Relaxed structures: NbVO5

One point defect at a time was put into NbVO5: O vacancy (site 1 of 6); V-on-Nb antisite. The perfect cell has 28 atoms. Its lattice was held, and the atoms relaxed.

NbVO5 (C2), relaxed in PBEsol (VASP):
{"group": "C2", "cell": {"a": 9.599, "b": 5.541, "c": 9.228, "beta": 90.04}, "sites": [["Nb", "4c", 0.1666, 0.3187, 0.111], ["O", "2a", 0, 0.3343, 0], ["O", "2b", 0, 0.8242, 0.5], ["O", "4c", 0.0799, 0.0694, 0.2456], ["O", "4c", 0.0863, 0.5705, 0.2515], ["O", "4c", 0.1663, 0.8095, 0.7515], ["O", "4c", 0.2458, 0.0724, 0.9958], ["V", "4c", 0, 0.818, 0.6909]]}

NbVO5 (C2), relaxed in MS0 (VASP):
{"group": "C2", "cell": {"a": 9.639, "b": 5.574, "c": 9.239, "beta": 90.14}, "sites": [["Nb", "4c", 0.1655, 0.6938, 0.8904], ["O", "2a", 0, 0.6638, 0], ["O", "2b", 0, 0.1792, 0.5], ["O", "4c", 0.078, 0.9261, 0.7539], ["O", "4c", 0.0846, 0.4245, 0.7509], ["O", "4c", 0.1688, 0.189, 0.249], ["O", "4c", 0.245, 0.9255, 0.0054], ["V", "4c", 0.002, 0.1819, 0.3087]]}

NbVO5 (C2), relaxed in vdW-DF2 (SIESTA):
{"group": "C2", "cell": {"a": 9.807, "b": 5.666, "c": 9.447, "beta": 90.01}, "sites": [["Nb", "4c", 0.1665, 0.6817, 0.8889], ["O", "2a", 0, 0.6642, 0], ["O", "2b", 0, 0.1734, 0.5], ["O", "4c", 0.0788, 0.9307, 0.7549], ["O", "4c", 0.0871, 0.4292, 0.7472], ["O", "4c", 0.1663, 0.1931, 0.2489], ["O", "4c", 0.2457, 0.9264, 0.0047], ["V", "4c", 0.0002, 0.1824, 0.3094]]}

A neutral O vacancy (site 1 of 6) in NbVO5 (C2), 28-atom cell, relaxed in PBEsol (VASP):
{"group": "C2", "cell": {"a": 9.599, "b": 5.541, "c": 18.457, "beta": 90.04}, "sites": [["Nb", "4c", 0.1662, 0.311, 0.7977], ["Nb", "4c", 0.1667, 0.3113, 0.3166], ["O", "2a", 0, 0.819, 0], ["O", "4c", 0.0006, 0.3224, 0.7403], ["O", "4c", 0.082, 0.5745, 0.8684], ["O", "4c", 0.0829, 0.0692, 0.868], ["O", "4c", 0.0834, 0.5685, 0.3888], ["O", "4c", 0.0842, 0.0728, 0.3885], ["O", "4c", 0.1649, 0.8205, 0.1318], ["O", "4c", 0.1685, 0.8195, 0.6114], ["O", "4c", 0.2494, 0.0726, 0.2589], ["O", "4c", 0.2495, 0.0735, 0.7397], ["V", "4c", 0.0002, 0.8193, 0.0979], ["V", "4c", 0.0003, 0.8188, 0.5835]]}

A neutral O vacancy (site 1 of 6) in NbVO5 (C2), 28-atom cell, relaxed in vdW-DF2 (SIESTA):
{"group": "C2", "cell": {"a": 9.807, "b": 5.666, "c": 18.895, "beta": 90.01}, "sites": [["Nb", "4c", 0.1662, 0.6936, 0.2025], ["Nb", "4c", 0.1664, 0.693, 0.6827], ["O", "2a", 0, 0.1806, 0], ["O", "4c", 0.0009, 0.6767, 0.2602], ["O", "4c", 0.0816, 0.4237, 0.1315], ["O", "4c", 0.083, 0.4315, 0.61], ["O", "4c", 0.083, 0.9291, 0.1319], ["O", "4c", 0.0838, 0.926, 0.6104], ["O", "4c", 0.1652, 0.1776, 0.8684], ["O", "4c", 0.1698, 0.1799, 0.3898], ["O", "4c", 0.2487, 0.9268, 0.7404], ["O", "4c", 0.2493, 0.9263, 0.2606], ["V", "4c", 0.0004, 0.1804, 0.9021], ["V", "4c", 0.001, 0.1816, 0.4166]]}

A neutral V-on-Nb antisite in NbVO5 (C2), 28-atom cell, relaxed in PBEsol (VASP):
28
Lattice="0 -5.5406 0 -4.6482 2.7703 -1.1956 4.6087 0 -17.8721" pbc="T T T"
O -0.04 -0.985 -19.045
O 2.292 0.378 -18.42
Nb 1.266 -1.068 -17.636
O 0.158 -2.425 -16.634
O 0.163 0.359 -16.591
V -0.755 1.728 -16.241
O 2.492 -1.056 -16.012
O -1.184 1.758 -14.531
V -1.631 1.817 -12.8
O -0.247 -3.68 -11.86
O 2.045 -5.018 -11.317
O 2.091 -2.273 -11.24
V 1.073 -3.927 -10.299
O -0.029 -2.36 -9.616
O 0.04 0.478 -9.587
O 2.229 -3.728 -9.017
Nb -1.017 -1.105 -8.813
O -2.157 -2.325 -7.77
O -2.164 0.471 -7.849
O 0.157 -0.938 -7.193
V 1.574 -0.974 -6.236
O 1.163 -1.031 -4.522
V -3.918 1.729 -3.982
O -2.523 1.718 -3.03
O -0.189 -2.408 -2.437
O -0.183 0.348 -2.408
Nb -1.276 -3.836 -1.368
O -2.329 -2.389 -0.625

A neutral V-on-Nb antisite in NbVO5 (C2), 28-atom cell, relaxed in MS0 (VASP):
28
Lattice="0 -5.5739 0 -4.666 2.787 -1.2078 4.5864 0 -17.899" pbc="T T T"
O 2.236 0.396 -18.456
O 4.559 -3.78 -17.876
Nb 1.241 -1.106 -17.673
O 0.085 -2.391 -16.654
O 0.081 0.415 -16.661
O 2.412 -1.01 -16.028
V 3.84 -1.015 -15.072
O -1.231 1.761 -14.551
V -1.657 1.78 -12.816
O -0.238 1.815 -11.886
O 2.073 -2.359 -11.268
O 2.065 0.464 -11.32
V 1.067 -3.933 -10.342
O -0.026 -2.386 -9.64
O 0.039 0.487 -9.609
O 2.253 -3.758 -9.037
Nb -1.019 -1.127 -8.858
O -2.156 0.485 -7.859
O -2.143 -2.322 -7.786
O 0.186 -0.933 -7.226
V 1.594 -0.967 -6.246
O 1.158 -1.026 -4.523
O -2.565 1.749 -3.029
V 0.715 -1.046 -2.788
O -0.216 -2.41 -2.437
O -0.217 0.365 -2.418
Nb -1.268 -3.905 -1.357
O -2.359 -2.385 -0.615

A neutral V-on-Nb antisite in NbVO5 (C2), 28-atom cell, relaxed in vdW-DF2 (SIESTA):
28
Lattice="0 -5.6658 0 -4.7485 2.8329 -1.2234 4.7109 0 -18.2979" pbc="T T T"
O -0.042 -1.034 -19.497
O 2.332 0.385 -18.876
Nb 1.309 -1.102 -18.054
O 0.175 -2.481 -17.025
O 0.162 0.366 -16.993
V -0.763 1.768 -16.634
O 2.548 -1.062 -16.395
O -1.202 1.803 -14.889
V -1.645 1.866 -13.116
O -0.229 -3.73 -12.16
O 2.1 -5.117 -11.605
O 2.161 -2.301 -11.504
V 1.104 -4.047 -10.542
O -0.043 -2.428 -9.815
O 0.038 0.464 -9.837
O 2.272 -3.83 -9.229
Nb -1.047 -1.148 -9.005
O -2.223 0.505 -8.049
O -2.235 -2.356 -7.926
O 0.134 -0.939 -7.343
V 1.592 -0.99 -6.376
O 1.185 -1.068 -4.624
V -3.999 1.763 -4.072
O -2.572 1.771 -3.109
O -0.18 -2.471 -2.489
O -0.192 0.349 -2.475
Nb -1.291 -3.934 -1.4
O -2.367 -2.443 -0.632
